Relaxed structures: Sr2SbTaO6

In Sr2SbTaO6 at 8 GPa, every Sr atom was replaced by Sn or Ba. Each began in the structure of Sr2SbTaO6, and the atoms and the lattice relaxed at 8 GPa within its symmetry.

Sn2SbTaO6 (P4/mmm), at 8 GPa, relaxed in PBE (VASP):
{"group": "P4/mmm", "cell": {"a": 4.08, "c": 8.222}, "sites": [["O", "2e", 0, 0.5, 0.5], ["O", "2f", 0, 0.5, 0], ["O", "2h", 0.5, 0.5, 0.2615], ["Sb", "1c", 0.5, 0.5, 0], ["Sn", "2g", 0, 0, 0.2445], ["Ta", "1d", 0.5, 0.5, 0.5]]}

Sn2SbTaO6 (P4/mmm), at 8 GPa, relaxed in r2SCAN (VASP):
{"group": "P4/mmm", "cell": {"a": 4.042, "c": 8.137}, "sites": [["O", "2e", 0, 0.5, 0.5], ["O", "2f", 0, 0.5, 0], ["O", "2h", 0.5, 0.5, 0.2595], ["Sb", "1c", 0.5, 0.5, 0], ["Sn", "2g", 0, 0, 0.2456], ["Ta", "1d", 0.5, 0.5, 0.5]]}
